Magnetic moments of Sr4LaMn5O13 (Pm)

The starting structure is Materials Project mp-1218501.

VASP relaxed the atoms and the lattice in PBE+U, with PBE PAW potentials (O, Mn_pv, Sr_sv, La), a 520 eV cutoff, Gaussian smearing of 0.05 eV, U = 3.9 eV on Mn d and 3×6×3 k-points along the computed cell's own vectors. r2SCAN was run once at that geometry, with no U, from the same starting spins. The spins are collinear and spin–orbit coupling is left out, so no moment has an orbital part. An atom's moment is the part within a sphere round it, so the atoms' moments needn't add up to the cell's. In a test, such moments on V to Ni lay typically 0.2 to 0.4 μB from measured ordered moments. In a test, a search of spin orders like the one below ended with antiparallel spins for three in four known antiferromagnets, and with parallel ones for seven in eight ferromagnets.

Computing times, on virtual CPUs of a shared server
Method | k-points | Work | Runs | Total CPU time
PBE+U (VASP) | 3×6×3 | 1 cell of 23 atoms, relaxed | 8 | 5 h
r2SCAN (VASP) | 3×6×3 | 1 cell of 23 atoms, fixed geometry | 1 | 76 min
A total includes any relaxation, mostly from another method's geometry, and further runs for band edges, spin states, other properties or references, whose cells and meshes can differ.

In a metal, r2SCAN tends to overstate moments. The PBE+U formation energy is against the pure elements, each relaxed by the same method but with no U on Mn. It includes the fitted corrections of Wang et al. (2021) that the Materials Project uses: −0.687 eV for each O and −1.668 eV for each Mn. In a test on known compounds, such values lay typically 0.05 eV per atom from measured enthalpies, and over 0.18 in one case of ten. It doesn't show whether the crystal is stable against other compounds.

Property | Method and value
Net spin moment of the 23-atom cell | PBE+U gives 20.00 μB, r2SCAN gives 20.00 μB
Formation energy | PBE+U gives −2.669 eV/atom
Volume | PBE+U gives 13.11 Å³ per atom

In PBE+U the state given has parallel spins, and no gap or one of under 0.1 eV. Its spins started with sizes of 5 μB on Mn. The crystal was first relaxed from a start with parallel spins, and two other patterns of signs were then tried at that geometry. The first state is the one given. The nearest other had antiparallel spins that don't cancel, with a net moment of 4.00 μB for this cell, and lay 32 meV per atom of Mn above it. An order that wasn't tried may lie lower. The relaxation kept the symmetry of the atoms and their starting spins. Any distortions of under 0.02 Å were then averaged out.

The crystal is monoclinic (Pm). Its 23-atom cell in fractional coordinates:
a, b, c = 8.83, 3.882, 8.793 Å; α, β, γ = 90°, 89.75°, 90°
O 0.7682 0 0.9408
O 0.2238 0 0.0752
O 0.0703 0 0.7802
O 0.9237 0 0.2174
O 0.5806 0.5 0.8461
O 0.4312 0.5 0.1606
O 0.83 0.5 0.4106
O 0.1595 0.5 0.5769
O 0.6087 0 0.2771
O 0.3997 0 0.7097
O 0.7125 0 0.6036
O 0.2947 0 0.3994
O 0.9918 0.5 0.0007
Mn 0.0028 0 0.9989
Mn 0.8048 0 0.4061
Mn 0.1952 0 0.5956
Mn 0.5934 0 0.8071
Mn 0.4056 0 0.1932
Sr 0.8873 0.5 0.7149
Sr 0.118 0.5 0.2811
Sr 0.2812 0.5 0.8851
Sr 0.4962 0.5 0.5039
La 0.721 0.5 0.116

Spin moments in μB, in the same order of atoms:
PBE+U: −0.01 0.00 −0.02 −0.02 −0.02 −0.03 −0.02 −0.03 0.02 0.02 0.02 0.02 −0.05 3.86 3.86 3.87 3.86 3.86 0.00 0.00 0.00 0.00 0.02
r2SCAN: 0.04 0.05 0.04 0.03 0.03 0.03 0.04 0.03 0.08 0.08 0.08 0.07 0.01 3.67 3.71 3.72 3.70 3.71 0.00 0.00 0.00 0.00 0.02